Computed properties of NaLiGa2Te4 (P-42c)

This crystal was built from LiGaTe2 (I-42d) by replacing 50% of the Li by Na in an ordered pattern, then rearranging the Li and Ga atoms into a pattern of space group P-42c.

How was it computed?
Structure relaxed by PBEsol in the program Quantum ESPRESSO. Also run on that structure: the hybrid HSE06 (VASP). Relaxed separately: the machine-learned potential PET-MAD-S 1.6.

Computing times, on virtual CPUs of a shared server
Method | k-points | One run
PBEsol (Quantum ESPRESSO) | 4×4×3 | 4.1 min on 8 CPUs
MS2 (GPAW) | 4×4×3 | not given
HSE06 (VASP) | 2×2×1 | not given
PET-MAD-S 1.6 | n/a | under 1 s on 1 CPU
One run is the wall time to compute the 16-atom cell from scratch, at fixed geometry with those k-points, plus any analysis of its bands, orbitals and charges, which differs between methods.

Spin-orbit coupling is left out of the properties listed below, though the crystal holds Te.

Where are the atoms?
The crystal is tetragonal (P-42c). Its primitive cell in extended XYZ format, in Å:
16
Lattice="-6.6763 0 0 0 -6.6763 0 0 0 11.2398" pbc="T T T"
Na 0 0 5.62
Na -3.338 -3.338 0
Li -3.338 0 2.81
Li -3.338 0 8.43
Ga 0 -3.338 8.43
Ga 0 0 0
Ga -3.338 -3.338 5.62
Ga 0 -3.338 2.81
Te -4.885 -4.808 4.098
Te -1.47 -1.547 9.717
Te -4.885 -1.868 7.142
Te -1.47 -5.129 1.522
Te -5.206 -1.547 1.522
Te -1.791 -4.808 7.142
Te -5.206 -5.129 9.717
Te -1.791 -1.868 4.098

What is known of its stability?
At 0 K, PET-MAD-S 1.6 finds no imaginary vibration in a supercell of 64 atoms. In PBEsol another ordering, of space group I-4, lies 17 meV/atom lower.

What does the calculation predict?
Band gap (eV): PBEsol gives 0.87, HSE06 gives 1.63
Formation energy (eV/atom): PBEsol gives −0.515, PET-MAD-S 1.6 gives −0.718
Volume per atom (Å³): PBEsol gives 31.31, PET-MAD-S 1.6 gives 31.93
Bulk modulus (GPa): PET-MAD-S 1.6 gives 29

In PBEsol the gap is nearly direct in this ordered cell; the valence edge is mainly Te p; the conduction edge is mainly Te p and Ga s.